Relaxed structures: SnGe

In SnGe, a fraction x of the Ge atoms was replaced by Si. Every composition used one cell of 10 atoms with 5 of these sites, and the atoms and the lattice relaxed.

Sn5Si3Ge2 (R3m), relaxed in PBEsol:
{"group": "R3m", "cell": {"a": 4.241, "c": 53.099}, "sites": [["Ge", "3a", 0, 0, 0.1987], ["Ge", "3a", 0, 0, 0.9997], ["Si", "3a", 0, 0, 0.0451], ["Si", "3a", 0, 0, 0.6536], ["Si", "3a", 0, 0, 0.8528], ["Sn", "3a", 0, 0, 0.2485], ["Sn", "3a", 0, 0, 0.3947], ["Sn", "3a", 0, 0, 0.4478], ["Sn", "3a", 0, 0, 0.6049], ["Sn", "3a", 0, 0, 0.8041]]}

SnSi (R3m), relaxed in PBEsol:
{"group": "R3m", "cell": {"a": 4.189, "c": 52.729}, "sites": [["Si", "3a", 0, 0, 0.0006], ["Si", "3a", 0, 0, 0.1461], ["Si", "3a", 0, 0, 0.3456], ["Si", "3a", 0, 0, 0.8012], ["Si", "3a", 0, 0, 0.956], ["Sn", "3a", 0, 0, 0.1952], ["Sn", "3a", 0, 0, 0.3947], ["Sn", "3a", 0, 0, 0.5526], ["Sn", "3a", 0, 0, 0.6059], ["Sn", "3a", 0, 0, 0.7521]]}
